Crystal record: HfNiSi2 (Pmma)

HfNiSi2 was built from TiPtSi2 (Pmc21; itself made from TiSi by substitution) by replacing Ti by Hf, then replacing Pt by Ni.

How was it computed?
GPAW relaxed the cell in PBE, with GPAW's PBE PAW data sets, plane waves to 600 eV, Gaussian smearing of 0.1 eV. A copy was also relaxed with the machine-learned potential PET-OMat-S.

Computing times, on virtual CPUs of a shared server
Method | k-points | Work | Runs | Total CPU time
PBE (GPAW) | 11×8×6 | 4 cells of 8 atoms, relaxed | 24 | 5.1 h
PET-OMat-S | n/a | 4 cells of 8 atoms, relaxed, some with phonons and elastic constants | 84 | 0.4 min
This crystal was computed as one of a series. A total includes any relaxation, mostly from another method's geometry, and further runs for band edges, spin states, other properties or references, whose cells and meshes can differ.

A machine-learned potential finds that this structure, once disturbed, distorts and gains at least 71 meV per atom. The density of states is a broadened average over interpolated bands, and can be 20% or more from the value at the Fermi level itself. The properties listed below are for a state with no moment on Ni.

Where are the atoms?
The crystal is orthorhombic (Pmma). Its primitive cell in POSCAR format:
HfNiSi2
1.0
3.5652 0 0
0 4.7792 0
0 0 7.157
Si Hf Ni
4 2 2
Direct
0 0.6938 0.5
0.5 0.0576 0.5
0.5 0.9424 0
0 0.3062 0
0.5 0.5 0.25
0.5 0.5 0.75
0 0 0.75
0 0 0.25

What is known of its stability?
At 0 K, PET-OMat-S finds it unstable, with imaginary vibration in a supercell of 32 atoms (down to 47i cm⁻¹).

What does the calculation predict?
Property | Method and value
Formation energy (eV/atom) | PBE gives −0.485, PET-OMat-S gives −0.493
Volume per atom (Å³) | PBE gives 15.24, PET-OMat-S gives 15.01
Bulk modulus (GPa) | PET-OMat-S gives 135
Density of states at E_F (states/eV per atom) | PBE gives 0.43

It has no band gap in PBE, and the states at the Fermi level are mainly Ni d and Hf d.